Computed properties of Cd3Be2Te5 (R3m)

Cd3Be2Te5 was modelled from Cd3Zn2Te5 (R3m; itself made from CdTe by substitution) by replacing Zn by Be.

The geometry is from r2SCAN (VASP, 450 eV cutoff) under symmetry constraints. Values from PBEsol (VASP) and the machine-learned potential SevenNet-l3i5 follow a separate relaxation.

Computing times, on virtual CPUs of a shared Intel Xeon server
Method | k-points | One run
r2SCAN (VASP) | 7×7×7 | 2.8 min on 8 CPUs
PBEsol (VASP) | 7×7×7 | 2.7 min on 2 CPUs
SevenNet-l3i5 | n/a | under 1 s on 1 CPU
One run is the wall time to compute the 10-atom cell from scratch, at fixed geometry with those k-points, plus any analysis of its bands, orbitals and charges, which differs between methods.

Spin-orbit coupling is left out of the properties listed below, though the crystal holds Te.

Band gap (eV): r2SCAN gives 1.54, PBEsol gives 1.05
Formation energy (eV/atom): r2SCAN gives −0.435, PBEsol gives −0.281, SevenNet-l3i5 gives −0.361
Volume per atom (Å³): r2SCAN gives 30.09, PBEsol gives 29.22, SevenNet-l3i5 gives 30.96
Bulk modulus (GPa): SevenNet-l3i5 gives 39
Harmonic-mean electron mass (m_e): r2SCAN gives 0.143, PBEsol gives 0.111
Harmonic-mean hole mass (m_e): r2SCAN gives 0.30, PBEsol gives 0.24

In r2SCAN the gap is direct; the valence edge is mainly Te p; the conduction edge is mainly Te s and Cd s.

At 0 K, SevenNet-l3i5 finds no imaginary vibration in a supercell of 40 atoms.

The crystal is trigonal (R3m). Its primitive cell in extended XYZ format, in Å:
10
Lattice="-4.3656 0 0 2.1828 -3.7807 0 2.1828 1.2602 18.2313" pbc="T T T"
Be 0 0 10.677
Be 0 -2.52 7.514
Cd 0 -2.52 18.179
Cd 2.183 -1.26 14.201
Cd -2.183 -1.26 3.92
Te 0 -2.52 15.383
Te 2.183 -1.26 11.389
Te 0 0 8.236
Te 0 -2.52 5.089
Te -2.183 -1.26 1.126

Be has 4 Te at 2.42 to 2.62 Å; Cd has 4 Te at 2.78 to 2.81 Å.